Relaxed structures: ZnScAlO4

In ZnScAlO4 at 4 GPa, every O atom was replaced by S or Se. Each began in the structure of ZnScAlO4, and the atoms and the lattice relaxed at 4 GPa within its symmetry.

ZnScAlS4 (R3m), at 4 GPa, relaxed in PBEsol (VASP):
{"group": "R3m", "cell": {"a": 3.671, "c": 34.163}, "sites": [["Al", "3a", 0, 0, 0.1994], ["S", "3a", 0, 0, 0.1337], ["S", "3a", 0, 0, 0.2948], ["S", "3a", 0, 0, 0.7093], ["S", "3a", 0, 0, 0.8892], ["Sc", "3a", 0, 0, 0.9999], ["Zn", "3a", 0, 0, 0.7734]]}

ZnScAlSe4 (R3m), at 4 GPa, relaxed in PBEsol (VASP):
{"group": "R3m", "cell": {"a": 3.813, "c": 36.573}, "sites": [["Al", "3a", 0, 0, 0.8027], ["Sc", "3a", 0, 0, 0.9991], ["Se", "3a", 0, 0, 0.109], ["Se", "3a", 0, 0, 0.2904], ["Se", "3a", 0, 0, 0.7043], ["Se", "3a", 0, 0, 0.8673], ["Zn", "3a", 0, 0, 0.2275]]}
